CuCdS2 (P-4m2)

CuCdS2 was modelled from CuZnS2 (P-4m2; itself made from ZnS by substitution) by replacing Zn by Cd.

How was it computed?
Structure relaxed by PBE in the program GPAW. Relaxed separately: the machine-learned potential PET-OMat-S.

Computing times, on virtual CPUs of a shared server
Method | k-points | One run
PBE (GPAW) | 9×9×6 | 62 s on 2 CPUs
r2SCAN (VASP) | 9×9×6 | not given
PET-OMat-S | n/a | under 1 s on 1 CPU
One run is the wall time to compute the 4-atom cell from scratch, at fixed geometry with those k-points, plus any analysis of its bands, orbitals and charges, which differs between methods.

The density of states is a broadened average over interpolated bands, and can be 20% or more from the value at the Fermi level itself. The formation energy's elemental references include the S8 molecule. The Fermi velocity is from interpolated bands, which at times puts it 10 to 20% too low.

Where are the atoms?
The crystal is tetragonal (P-4m2). Its primitive cell in fractional coordinates:
a, b, c = 3.954, 3.954, 5.529 Å; α, β, γ = 90°, 90°, 90°
S 0 0.5 0.7137
S 0.5 0 0.2863
Cu 0.5 0.5 0.5
Cd 0 0 0

What does the calculation predict?
Formation energy (eV/atom): PBE gives −0.348, PET-OMat-S gives −0.343
Volume per atom (Å³): PBE gives 21.61, PET-OMat-S gives 21.57
Bulk modulus (GPa): PET-OMat-S gives 65
Density of states at E_F (states/eV per atom): PBE gives 0.80
Shear modulus (GPa): PET-OMat-S gives 14
Debye temperature from elasticity (K): PET-OMat-S gives 210
Highest phonon at Γ (cm⁻¹): PBE gives 278, PET-OMat-S gives 281
Mean Fermi velocity (10⁵ m/s): PBE gives 2.9

It has no band gap in PBE, and the states at the Fermi level are mainly Cu d and S p. Local-orbital LDA in the program SIESTA disagrees on the bulk modulus, giving 89 GPa.

What is known of its stability?
At 0 K, PBE finds no imaginary vibration at the zone centre.